Relaxed structures: MgCNi3

In MgCNi3, every C atom was replaced by B or Si. Each began in the structure of MgCNi3, and the atoms and the lattice relaxed within its symmetry.

MgCNi3 (Pm-3m), relaxed in LDA (Quantum ESPRESSO):
{"group": "Pm-3m", "cell": {"a": 3.735}, "sites": [["C", "1b", 0.5, 0.5, 0.5], ["Mg", "1a", 0, 0, 0], ["Ni", "3c", 0, 0.5, 0.5]]}

MgBNi3 (Pm-3m), relaxed in PBEsol (VASP):
{"group": "Pm-3m", "cell": {"a": 3.821}, "sites": [["B", "1b", 0.5, 0.5, 0.5], ["Mg", "1a", 0, 0, 0], ["Ni", "3c", 0, 0.5, 0.5]]}

MgBNi3 (Pm-3m), relaxed in LDA (Quantum ESPRESSO):
{"group": "Pm-3m", "cell": {"a": 3.778}, "sites": [["B", "1b", 0.5, 0.5, 0.5], ["Mg", "1a", 0, 0, 0], ["Ni", "3c", 0, 0.5, 0.5]]}

MgSiNi3 (Pm-3m), unstable to distortion according to a learned potential, relaxed in PBEsol (VASP):
{"group": "Pm-3m", "cell": {"a": 4.18}, "sites": [["Mg", "1a", 0, 0, 0], ["Ni", "3c", 0, 0.5, 0.5], ["Si", "1b", 0.5, 0.5, 0.5]]}

MgSiNi3 (Pm-3m), unstable to distortion according to a learned potential, relaxed in LDA (Quantum ESPRESSO):
{"group": "Pm-3m", "cell": {"a": 4.126}, "sites": [["Mg", "1a", 0, 0, 0], ["Ni", "3c", 0, 0.5, 0.5], ["Si", "1b", 0.5, 0.5, 0.5]]}

MgBNi3 (Pm-3m), held on the lattice of MgCNi3, spin-polarized, relaxed in PBEsol (VASP):
{"group": "Pm-3m", "cell": {"a": 3.774}, "sites": [["B", "1b", 0.5, 0.5, 0.5], ["Mg", "1a", 0, 0, 0], ["Ni", "3c", 0, 0.5, 0.5]]}

MgBNi3 (Pm-3m), held on the lattice of MgCNi3, spin-polarized, relaxed in LDA (Quantum ESPRESSO):
{"group": "Pm-3m", "cell": {"a": 3.735}, "sites": [["B", "1b", 0.5, 0.5, 0.5], ["Mg", "1a", 0, 0, 0], ["Ni", "3c", 0, 0.5, 0.5]]}
